Relaxed structures: Y8C3NSe4

In Y8C3NSe4, one Se atom in 8 (site 1 of 2) was replaced by P, Cl or Te. All runs used one cell of 32 atoms, in which the atoms and the lattice relaxed.

P substituting for Se (site 1 of 2) in Y8C3NSe4 (R-3m), 1 in 8, relaxed in r2SCAN:
{"group": "R-3m", "cell": {"a": 7.505, "c": 38.967}, "sites": [["C", "18h", 0.0008, 0.5004, 0.2501], ["N", "6c", 0, 0, 0.2491], ["P", "3a", 0, 0, 0], ["Se", "3b", 0, 0, 0.5], ["Se", "9d", 0, 0.5, 0.5], ["Se", "9e", 0, 0.5, 0], ["Y", "6c", 0, 0, 0.1173], ["Y", "6c", 0, 0, 0.3822], ["Y", "18h", 0.0011, 0.5005, 0.8837], ["Y", "18h", 0.009, 0.5045, 0.6189]]}

P substituting for Se (site 1 of 2) in Y8C3NSe4 (R-3m), 1 in 8, relaxed in PBEsol:
{"group": "R-3m", "cell": {"a": 7.414, "c": 38.569}, "sites": [["C", "18h", 0.0009, 0.5004, 0.2501], ["N", "6c", 0, 0, 0.2493], ["P", "3a", 0, 0, 0], ["Se", "3b", 0, 0, 0.5], ["Se", "9d", 0, 0.5, 0.5], ["Se", "9e", 0, 0.5, 0], ["Y", "6c", 0, 0, 0.1174], ["Y", "6c", 0, 0, 0.382], ["Y", "18h", 0.0013, 0.5006, 0.8835], ["Y", "18h", 0.0077, 0.5039, 0.6189]]}

P substituting for Se (site 1 of 2) in Y8C3NSe4 (R-3m), 1 in 8, relaxed in HSE06:
{"group": "R-3m", "cell": {"a": 7.478, "c": 38.901}, "sites": [["C", "18h", 0.0008, 0.5004, 0.2501], ["N", "6c", 0, 0, 0.2491], ["P", "3a", 0, 0, 0], ["Se", "3b", 0, 0, 0.5], ["Se", "9d", 0, 0.5, 0.5], ["Se", "9e", 0, 0.5, 0], ["Y", "6c", 0, 0, 0.1172], ["Y", "6c", 0, 0, 0.3823], ["Y", "18h", 0.001, 0.5005, 0.8838], ["Y", "18h", 0.0092, 0.5046, 0.6188]]}

Cl substituting for Se (site 1 of 2) in Y8C3NSe4 (R-3m), 1 in 8, relaxed in r2SCAN:
{"group": "R-3m", "cell": {"a": 7.463, "c": 39.258}, "sites": [["C", "18h", 0.0016, 0.5008, 0.7496], ["Cl", "3a", 0, 0, 0], ["N", "6c", 0, 0, 0.2507], ["Se", "3b", 0, 0, 0.5], ["Se", "9d", 0, 0.5, 0.5], ["Se", "9e", 0, 0.5, 0], ["Y", "6c", 0, 0, 0.1176], ["Y", "6c", 0, 0, 0.3827], ["Y", "18h", 0.0024, 0.5012, 0.1176], ["Y", "18h", 0.0036, 0.5018, 0.3841]]}

Cl substituting for Se (site 1 of 2) in Y8C3NSe4 (R-3m), 1 in 8, relaxed in PBEsol:
{"group": "R-3m", "cell": {"a": 7.376, "c": 38.85}, "sites": [["C", "18h", 0.0015, 0.5008, 0.7496], ["Cl", "3a", 0, 0, 0], ["N", "6c", 0, 0, 0.2508], ["Se", "3b", 0, 0, 0.5], ["Se", "9d", 0, 0.5, 0.5], ["Se", "9e", 0, 0.5, 0], ["Y", "6c", 0, 0, 0.1178], ["Y", "6c", 0, 0, 0.3826], ["Y", "18h", 0.0017, 0.5009, 0.1176], ["Y", "18h", 0.0034, 0.5017, 0.3839]]}

Cl substituting for Se (site 1 of 2) in Y8C3NSe4 (R-3m), 1 in 8, relaxed in HSE06:
{"group": "R-3m", "cell": {"a": 7.438, "c": 39.175}, "sites": [["C", "18h", 0.0016, 0.5008, 0.7496], ["Cl", "3a", 0, 0, 0], ["N", "6c", 0, 0, 0.2508], ["Se", "3b", 0, 0, 0.5], ["Se", "9d", 0, 0.5, 0.5], ["Se", "9e", 0, 0.5, 0], ["Y", "6c", 0, 0, 0.1176], ["Y", "6c", 0, 0, 0.3829], ["Y", "18h", 0.0025, 0.5013, 0.1176], ["Y", "18h", 0.0036, 0.5018, 0.3843]]}

Te substituting for Se (site 1 of 2) in Y8C3NSe4 (R-3m), 1 in 8, relaxed in r2SCAN:
{"group": "R-3m", "cell": {"a": 7.514, "c": 39.473}, "sites": [["C", "18h", 0.0015, 0.5007, 0.2492], ["N", "6c", 0, 0, 0.2495], ["Se", "3b", 0, 0, 0.5], ["Se", "9d", 0, 0.5, 0.5], ["Se", "9e", 0, 0.5, 0], ["Te", "3a", 0, 0, 0], ["Y", "6c", 0, 0, 0.1178], ["Y", "6c", 0, 0, 0.3828], ["Y", "18h", 0.0036, 0.5018, 0.1177], ["Y", "18h", 0.0055, 0.5027, 0.3845]]}

Te substituting for Se (site 1 of 2) in Y8C3NSe4 (R-3m), 1 in 8, relaxed in PBEsol:
{"group": "R-3m", "cell": {"a": 7.424, "c": 39.079}, "sites": [["C", "18h", 0.0014, 0.5007, 0.2493], ["N", "6c", 0, 0, 0.2493], ["Se", "3b", 0, 0, 0.5], ["Se", "9d", 0, 0.5, 0.5], ["Se", "9e", 0, 0.5, 0], ["Te", "3a", 0, 0, 0], ["Y", "6c", 0, 0, 0.118], ["Y", "6c", 0, 0, 0.3826], ["Y", "18h", 0.0029, 0.5014, 0.1178], ["Y", "18h", 0.006, 0.503, 0.3844]]}

Te substituting for Se (site 1 of 2) in Y8C3NSe4 (R-3m), 1 in 8, relaxed in HSE06:
{"group": "R-3m", "cell": {"a": 7.486, "c": 39.398}, "sites": [["C", "18h", 0.0015, 0.5007, 0.2492], ["N", "6c", 0, 0, 0.2495], ["Se", "3b", 0, 0, 0.5], ["Se", "9d", 0, 0.5, 0.5], ["Se", "9e", 0, 0.5, 0], ["Te", "3a", 0, 0, 0], ["Y", "6c", 0, 0, 0.1177], ["Y", "6c", 0, 0, 0.3828], ["Y", "18h", 0.0036, 0.5018, 0.1176], ["Y", "18h", 0.0052, 0.5026, 0.3845]]}
